Relaxed structures: CH3N3O2Se

Hydrostatic pressure was applied to CH3N3O2Se. The atoms and the lattice relaxed at each pressure.

CH3N3O2Se (P-1), relaxed in r2SCAN+D3(BJ) (our DFT code):
{"group": "P-1", "cell": {"a": 5.725, "b": 6.036, "c": 7.542, "alpha": 108.56, "beta": 108.63, "gamma": 90.14}, "sites": [["C", "2i", 0.2241, 0.1554, 0.3852], ["H", "2i", 0.0992, 0.1846, 0.471], ["H", "2i", 0.1924, 0.9796, 0.2766], ["H", "2i", 0.4179, 0.2104, 0.4779], ["N", "2i", 0.3477, 0.1167, 0.8234], ["N", "2i", 0.3734, 0.2352, 0.9796], ["N", "2i", 0.4195, 0.3698, 0.1511], ["O", "2i", 0.1034, 0.7295, 0.9554], ["O", "2i", 0.171, 0.6328, 0.3871], ["Se", "2i", 0.1434, 0.3676, 0.238]]}

CH3N3O2Se (P-1), relaxed in r2SCAN+D4 (our DFT code):
{"group": "P-1", "cell": {"a": 5.735, "b": 6.047, "c": 7.566, "alpha": 108.54, "beta": 108.65, "gamma": 90.06}, "sites": [["C", "2i", 0.2237, 0.1554, 0.3845], ["H", "2i", 0.0985, 0.184, 0.4696], ["H", "2i", 0.1926, 0.98, 0.2762], ["H", "2i", 0.4169, 0.2102, 0.4773], ["N", "2i", 0.3474, 0.1183, 0.8242], ["N", "2i", 0.3732, 0.2357, 0.9802], ["N", "2i", 0.4193, 0.3691, 0.1513], ["O", "2i", 0.1028, 0.7289, 0.9548], ["O", "2i", 0.1711, 0.6322, 0.3865], ["Se", "2i", 0.1434, 0.3676, 0.2378]]}

CH3N3O2Se (P-1), relaxed in LDA (CP2K):
{"group": "P-1", "cell": {"a": 5.584, "b": 5.924, "c": 7.284, "alpha": 108.58, "beta": 107.57, "gamma": 92.05}, "sites": [["C", "2i", 0.2218, 0.1645, 0.3917], ["H", "2i", 0.0981, 0.2063, 0.4877], ["H", "2i", 0.1775, 0.9787, 0.2816], ["H", "2i", 0.426, 0.2197, 0.4808], ["N", "2i", 0.3579, 0.0929, 0.8087], ["N", "2i", 0.3849, 0.2267, 0.9696], ["N", "2i", 0.4298, 0.3759, 0.1428], ["O", "2i", 0.107, 0.74, 0.9692], ["O", "2i", 0.176, 0.6468, 0.3867], ["Se", "2i", 0.1442, 0.3702, 0.2338]]}

CH3N3O2Se (P-1), at 2 GPa, relaxed in r2SCAN+D3(BJ) (our DFT code):
{"group": "P-1", "cell": {"a": 5.562, "b": 5.853, "c": 7.306, "alpha": 108.62, "beta": 109.11, "gamma": 90.01}, "sites": [["C", "2i", 0.2297, 0.1461, 0.3896], ["H", "2i", 0.1029, 0.1736, 0.4785], ["H", "2i", 0.1955, 0.967, 0.2742], ["H", "2i", 0.4303, 0.2022, 0.4846], ["N", "2i", 0.3453, 0.1074, 0.8173], ["N", "2i", 0.3758, 0.2343, 0.978], ["N", "2i", 0.4258, 0.3773, 0.1542], ["O", "2i", 0.1097, 0.7294, 0.9591], ["O", "2i", 0.1707, 0.64, 0.4], ["Se", "2i", 0.144, 0.3684, 0.2431]]}

CH3N3O2Se (P-1), at 2 GPa, relaxed in rVV10 (our DFT code):
{"group": "P-1", "cell": {"a": 5.624, "b": 5.915, "c": 7.31, "alpha": 108.8, "beta": 109.06, "gamma": 90.62}, "sites": [["C", "2i", 0.2297, 0.1481, 0.3944], ["H", "2i", 0.1073, 0.183, 0.4873], ["H", "2i", 0.1877, 0.9683, 0.2776], ["H", "2i", 0.4318, 0.2035, 0.4851], ["N", "2i", 0.3473, 0.0997, 0.8131], ["N", "2i", 0.3806, 0.232, 0.9752], ["N", "2i", 0.433, 0.3796, 0.1521], ["O", "2i", 0.1122, 0.7328, 0.9653], ["O", "2i", 0.172, 0.6456, 0.4022], ["Se", "2i", 0.1437, 0.3698, 0.2422]]}

CH3N3O2Se (P-1), at 2 GPa, relaxed in r2SCAN+D4 (our DFT code):
{"group": "P-1", "cell": {"a": 5.568, "b": 5.861, "c": 7.315, "alpha": 108.53, "beta": 109.12, "gamma": 90.0}, "sites": [["C", "2i", 0.2294, 0.1463, 0.3894], ["H", "2i", 0.1023, 0.1735, 0.4778], ["H", "2i", 0.1957, 0.9675, 0.2745], ["H", "2i", 0.4296, 0.2025, 0.4846], ["N", "2i", 0.3453, 0.1081, 0.8179], ["N", "2i", 0.3757, 0.2345, 0.9783], ["N", "2i", 0.4257, 0.3769, 0.1541], ["O", "2i", 0.1094, 0.7293, 0.9592], ["O", "2i", 0.1704, 0.6393, 0.399], ["Se", "2i", 0.144, 0.3683, 0.2427]]}

CH3N3O2Se (P-1), at 2 GPa, relaxed in LDA (CP2K):
{"group": "P-1", "cell": {"a": 5.452, "b": 5.788, "c": 7.104, "alpha": 108.29, "beta": 108.41, "gamma": 91.81}, "sites": [["C", "2i", 0.2269, 0.1586, 0.3973], ["H", "2i", 0.1038, 0.2031, 0.4971], ["H", "2i", 0.1779, 0.9695, 0.2839], ["H", "2i", 0.4381, 0.2135, 0.4866], ["N", "2i", 0.3531, 0.0859, 0.8048], ["N", "2i", 0.386, 0.2257, 0.969], ["N", "2i", 0.4359, 0.3802, 0.146], ["O", "2i", 0.1123, 0.7421, 0.976], ["O", "2i", 0.1724, 0.6501, 0.3934], ["Se", "2i", 0.144, 0.3692, 0.2362]]}

CH3N3O2Se (P-1), at 4 GPa, relaxed in r2SCAN+D3(BJ) (our DFT code):
{"group": "P-1", "cell": {"a": 5.458, "b": 5.75, "c": 7.152, "alpha": 108.47, "beta": 109.35, "gamma": 90.12}, "sites": [["C", "2i", 0.233, 0.1411, 0.3922], ["H", "2i", 0.1051, 0.167, 0.4833], ["H", "2i", 0.1969, 0.9606, 0.2725], ["H", "2i", 0.438, 0.1981, 0.4885], ["N", "2i", 0.3433, 0.1007, 0.815], ["N", "2i", 0.3775, 0.2339, 0.9778], ["N", "2i", 0.4304, 0.3828, 0.1564], ["O", "2i", 0.1131, 0.7293, 0.9624], ["O", "2i", 0.1696, 0.6439, 0.4073], ["Se", "2i", 0.1443, 0.3693, 0.246]]}

CH3N3O2Se (P-1), at 4 GPa, relaxed in rVV10 (our DFT code):
{"group": "P-1", "cell": {"a": 5.517, "b": 5.808, "c": 7.181, "alpha": 108.67, "beta": 109.53, "gamma": 90.45}, "sites": [["C", "2i", 0.2331, 0.1424, 0.3964], ["H", "2i", 0.1091, 0.1753, 0.4905], ["H", "2i", 0.1898, 0.9615, 0.2751], ["H", "2i", 0.4396, 0.1984, 0.4888], ["N", "2i", 0.3438, 0.0953, 0.8119], ["N", "2i", 0.3817, 0.2326, 0.9763], ["N", "2i", 0.4377, 0.3846, 0.1558], ["O", "2i", 0.1157, 0.7319, 0.9685], ["O", "2i", 0.1704, 0.6494, 0.4097], ["Se", "2i", 0.1439, 0.3707, 0.2454]]}

CH3N3O2Se (P-1), at 4 GPa, relaxed in r2SCAN+D4 (our DFT code):
{"group": "P-1", "cell": {"a": 5.462, "b": 5.753, "c": 7.166, "alpha": 108.47, "beta": 109.38, "gamma": 90.04}, "sites": [["C", "2i", 0.2328, 0.141, 0.3919], ["H", "2i", 0.1044, 0.1662, 0.4821], ["H", "2i", 0.1978, 0.9607, 0.2724], ["H", "2i", 0.4374, 0.1981, 0.4886], ["N", "2i", 0.343, 0.1019, 0.8154], ["N", "2i", 0.3773, 0.2343, 0.9782], ["N", "2i", 0.4302, 0.3823, 0.1567], ["O", "2i", 0.1129, 0.7291, 0.9621], ["O", "2i", 0.1694, 0.6435, 0.4069], ["Se", "2i", 0.1443, 0.3692, 0.2459]]}

CH3N3O2Se (P-1), at 4 GPa, relaxed in LDA (CP2K):
{"group": "P-1", "cell": {"a": 5.36, "b": 5.701, "c": 6.988, "alpha": 108.12, "beta": 108.96, "gamma": 91.65}, "sites": [["C", "2i", 0.2304, 0.1543, 0.4003], ["H", "2i", 0.1074, 0.1997, 0.5025], ["H", "2i", 0.178, 0.9634, 0.2838], ["H", "2i", 0.4465, 0.2086, 0.4898], ["N", "2i", 0.349, 0.0815, 0.8033], ["N", "2i", 0.387, 0.2259, 0.9696], ["N", "2i", 0.4407, 0.3841, 0.1489], ["O", "2i", 0.1153, 0.7427, 0.9804], ["O", "2i", 0.1702, 0.6523, 0.3988], ["Se", "2i", 0.1444, 0.369, 0.2382]]}

CH3N3O2Se (P-1), at 6 GPa, relaxed in r2SCAN+D3(BJ) (our DFT code):
{"group": "P-1", "cell": {"a": 5.378, "b": 5.668, "c": 7.051, "alpha": 108.42, "beta": 109.56, "gamma": 90.1}, "sites": [["C", "2i", 0.2359, 0.1371, 0.3937], ["H", "2i", 0.1069, 0.1605, 0.4859], ["H", "2i", 0.1994, 0.9559, 0.2704], ["H", "2i", 0.4442, 0.1952, 0.4912], ["N", "2i", 0.3406, 0.097, 0.8137], ["N", "2i", 0.3784, 0.2345, 0.9784], ["N", "2i", 0.4339, 0.387, 0.1591], ["O", "2i", 0.1156, 0.7289, 0.9645], ["O", "2i", 0.168, 0.6472, 0.4132], ["Se", "2i", 0.1443, 0.3702, 0.2487]]}

CH3N3O2Se (P-1), at 6 GPa, relaxed in rVV10 (our DFT code):
{"group": "P-1", "cell": {"a": 5.436, "b": 5.73, "c": 7.078, "alpha": 108.54, "beta": 109.76, "gamma": 90.45}, "sites": [["C", "2i", 0.2362, 0.1386, 0.3978], ["H", "2i", 0.1117, 0.1695, 0.4937], ["H", "2i", 0.1915, 0.9571, 0.2731], ["H", "2i", 0.4461, 0.1952, 0.4909], ["N", "2i", 0.3409, 0.0917, 0.8114], ["N", "2i", 0.3824, 0.2333, 0.9773], ["N", "2i", 0.4413, 0.3889, 0.1586], ["O", "2i", 0.118, 0.7316, 0.9711], ["O", "2i", 0.1685, 0.6522, 0.4151], ["Se", "2i", 0.1438, 0.3716, 0.2479]]}

CH3N3O2Se (P-1), at 6 GPa, relaxed in r2SCAN+D4 (our DFT code):
{"group": "P-1", "cell": {"a": 5.381, "b": 5.672, "c": 7.062, "alpha": 108.42, "beta": 109.58, "gamma": 90.02}, "sites": [["C", "2i", 0.2359, 0.1368, 0.3933], ["H", "2i", 0.1063, 0.1595, 0.4847], ["H", "2i", 0.2005, 0.9559, 0.2702], ["H", "2i", 0.4437, 0.1952, 0.4913], ["N", "2i", 0.3402, 0.0981, 0.8141], ["N", "2i", 0.3781, 0.2349, 0.9788], ["N", "2i", 0.4338, 0.3867, 0.1594], ["O", "2i", 0.1154, 0.7287, 0.9642], ["O", "2i", 0.1679, 0.6469, 0.413], ["Se", "2i", 0.1443, 0.3701, 0.2486]]}

CH3N3O2Se (P-1), at 6 GPa, relaxed in LDA (CP2K):
{"group": "P-1", "cell": {"a": 5.283, "b": 5.637, "c": 6.9, "alpha": 107.95, "beta": 109.44, "gamma": 91.47}, "sites": [["C", "2i", 0.234, 0.1514, 0.4023], ["H", "2i", 0.1118, 0.1979, 0.507], ["H", "2i", 0.178, 0.9595, 0.2834], ["H", "2i", 0.4542, 0.2046, 0.4913], ["N", "2i", 0.3449, 0.078, 0.8026], ["N", "2i", 0.3879, 0.2264, 0.9703], ["N", "2i", 0.4455, 0.3875, 0.1515], ["O", "2i", 0.117, 0.7429, 0.9846], ["O", "2i", 0.167, 0.6538, 0.4024], ["Se", "2i", 0.1447, 0.3692, 0.2396]]}

CH3N3O2Se (P-1), at 8 GPa, relaxed in r2SCAN+D3(BJ) (our DFT code):
{"group": "P-1", "cell": {"a": 5.313, "b": 5.601, "c": 6.973, "alpha": 108.4, "beta": 109.72, "gamma": 90.03}, "sites": [["C", "2i", 0.2388, 0.1335, 0.3944], ["H", "2i", 0.1083, 0.1531, 0.4867], ["H", "2i", 0.2032, 0.9523, 0.2677], ["H", "2i", 0.4493, 0.1932, 0.4934], ["N", "2i", 0.3375, 0.095, 0.8133], ["N", "2i", 0.3787, 0.2357, 0.9795], ["N", "2i", 0.4368, 0.3908, 0.1619], ["O", "2i", 0.1177, 0.7279, 0.9658], ["O", "2i", 0.1662, 0.6502, 0.4185], ["Se", "2i", 0.1441, 0.3713, 0.2513]]}

CH3N3O2Se (P-1), at 8 GPa, relaxed in rVV10 (our DFT code):
{"group": "P-1", "cell": {"a": 5.368, "b": 5.666, "c": 6.994, "alpha": 108.41, "beta": 109.86, "gamma": 90.5}, "sites": [["C", "2i", 0.2389, 0.1353, 0.3986], ["H", "2i", 0.1143, 0.1636, 0.496], ["H", "2i", 0.1933, 0.9537, 0.2706], ["H", "2i", 0.4517, 0.1927, 0.4919], ["N", "2i", 0.338, 0.0892, 0.8114], ["N", "2i", 0.3831, 0.2343, 0.9786], ["N", "2i", 0.4444, 0.3928, 0.1614], ["O", "2i", 0.1196, 0.7309, 0.9727], ["O", "2i", 0.1665, 0.6546, 0.42], ["Se", "2i", 0.1436, 0.3726, 0.2503]]}

CH3N3O2Se (P-1), at 8 GPa, relaxed in r2SCAN+D4 (our DFT code):
{"group": "P-1", "cell": {"a": 5.315, "b": 5.604, "c": 6.982, "alpha": 71.6, "beta": 70.28, "gamma": 89.97}, "sites": [["C", "2i", 0.2389, 0.1333, 0.6058], ["H", "2i", 0.1083, 0.1527, 0.5138], ["H", "2i", 0.2039, 0.9522, 0.7323], ["H", "2i", 0.4492, 0.1932, 0.5068], ["N", "2i", 0.3372, 0.0957, 0.1864], ["N", "2i", 0.3785, 0.2359, 0.0202], ["N", "2i", 0.4367, 0.3906, 0.8379], ["O", "2i", 0.1175, 0.7279, 0.0345], ["O", "2i", 0.166, 0.6498, 0.5817], ["Se", "2i", 0.1441, 0.3711, 0.7488]]}

CH3N3O2Se (P-1), at 8 GPa, relaxed in LDA (CP2K):
{"group": "P-1", "cell": {"a": 5.22, "b": 5.581, "c": 6.834, "alpha": 107.88, "beta": 109.82, "gamma": 91.3}, "sites": [["C", "2i", 0.2374, 0.1487, 0.4038], ["H", "2i", 0.1162, 0.1954, 0.5107], ["H", "2i", 0.1787, 0.956, 0.2825], ["H", "2i", 0.4611, 0.2014, 0.4922], ["N", "2i", 0.3409, 0.0758, 0.8024], ["N", "2i", 0.3884, 0.2272, 0.9714], ["N", "2i", 0.4491, 0.3905, 0.1542], ["O", "2i", 0.1186, 0.7433, 0.9875], ["O", "2i", 0.164, 0.6553, 0.4059], ["Se", "2i", 0.1448, 0.3694, 0.2413]]}
